Orthorhombic IrNiGe from first principles

IrNiGe was built from PdNiGe (Amm2; itself made from Pd2Ge by substitution) by replacing Pd by Ir.

How was it computed?
VASP relaxed the cell in PBE, with PBE PAW potentials (Ni, Ge_d, Ir), a 500 eV cutoff, Gaussian smearing of 0.1 eV. A copy was also relaxed with the machine-learned potential MACE-MPA-0, r2SCAN (VASP) and PBEsol (GPAW).

Computing times, on virtual CPUs of a shared server
Method | k-points | One run
PBE (VASP) | 10×6×6 | not given
PBEsol (GPAW) | 10×6×6 | 3.7 min on 6 CPUs
r2SCAN (VASP) | 10×6×6 | not given
MACE-MPA-0 | n/a | under 1 s on 1 CPU
One run is the wall time to compute the 9-atom cell from scratch, at fixed geometry with those k-points, plus any analysis of its bands, orbitals and charges, which differs between methods.

The density of states is a broadened average over interpolated bands, and can be 20% or more from the value at the Fermi level itself. The properties listed below are for a state with no moment on Ni.

Where are the atoms?
{"space_group": "Amm2 (No. 38)", "abc_angstrom": [3.761, 10.557, 6.222], "angles": [90, 90, 90], "sites": [["Ni", "2b", 0.5, 0, 0.3955], ["Ni", "4d", 0, 0.1239, 0.13], ["Ge", "4d", 0, 0.1699, 0.4925], ["Ge", "2b", 0.5, 0, 0.0102], ["Ir", "4e", 0.5, 0.288, 0.3017], ["Ir", "2a", 0, 0, 0.7457]]}

What is known of its stability?
At 0 K, MACE-MPA-0 finds it unstable, with imaginary vibration in a supercell of 72 atoms (down to 26i cm⁻¹).

What does the calculation predict?
Formation energy (eV/atom): PBE gives −0.137, MACE-MPA-0 gives −0.164, r2SCAN gives −0.139, PBEsol gives −0.162
Volume per atom (Å³): PBE gives 13.73, MACE-MPA-0 gives 13.58, r2SCAN gives 13.40, PBEsol gives 13.20
Bulk modulus (GPa): MACE-MPA-0 gives 211
Density of states at E_F (states/eV per atom): PBE gives 0.69, r2SCAN gives 0.63, PBEsol gives 0.65

It has no band gap in PBE, and the states at the Fermi level are mainly Ir d and Ni d.